Computed properties of BaHN (Pnma)

This crystal was built from SrHN (Pnma) by replacing Sr by Ba.

r2SCAN: meta-GGA DFT (our DFT code), gave the structure
G0W0@PBE: many-body GW (VASP), at the r2SCAN geometry
PBEsol: plane-wave DFT (our DFT code), relaxed for itself

Computing times, on virtual CPUs of a shared AMD EPYC server
Method | k-points | One run
r2SCAN (our DFT code) | 3×6×4 | 35 s on 1 CPU
PBEsol (our DFT code) | 3×6×4 | 21 s on 1 CPU
r2SCAN+D3(BJ) (our DFT code) | 3×6×4 | 15 s on 1 CPU
SCAN+rVV10 (VASP) | 3×6×4 | not given
revM06 (VASP) | 2×4×3 | not given
HSE06 (VASP) | 2×4×3 | not given
G0W0@PBE (VASP) | 2×4×3 | not given
evGW0@r2SCAN (VASP) | 2×3×2 | not given
One run is the wall time to compute the 12-atom cell from scratch, at fixed geometry with those k-points, plus any analysis of its bands, orbitals and charges, which differs between methods.

The G0W0@PBE gap is rough, as its basis and k-mesh aren't fully converged.

{"space_group": "Pnma (No. 62)", "abc_angstrom": [8.072, 4.129, 6.397], "angles": [90, 90, 90], "sites": [["H", "4c", 0.0657, 0.25, 0.6202], ["N", "4c", 0.1066, 0.25, 0.774], ["Ba", "4c", 0.1491, 0.25, 0.1696]]}

Ba has 5 N at 2.55 to 2.94 Å.

Band gap (eV): r2SCAN gives 1.77, G0W0@PBE gives 2.33, PBEsol gives 1.30
Formation energy (eV/atom): r2SCAN gives −0.734, PBEsol gives −0.679
Volume per atom (Å³): r2SCAN gives 17.77, PBEsol gives 17.11
Mean static permittivity: r2SCAN gives 19.1
Bulk modulus (GPa): PBEsol gives 26
Harmonic-mean electron mass (m_e): r2SCAN gives 0.484, PBEsol gives 0.442

In r2SCAN the gap is direct; the valence edge is mainly N p. The self-consistent evGW0@r2SCAN in the program VASP gives a band gap of 2.75 eV. revM06 typically makes a semiconductor's gap 1.3 eV too wide. The hybrid revM06 in the program VASP disagrees on the band gap, giving 3.91 eV.

At 0 K, r2SCAN finds no imaginary vibration at the zone centre.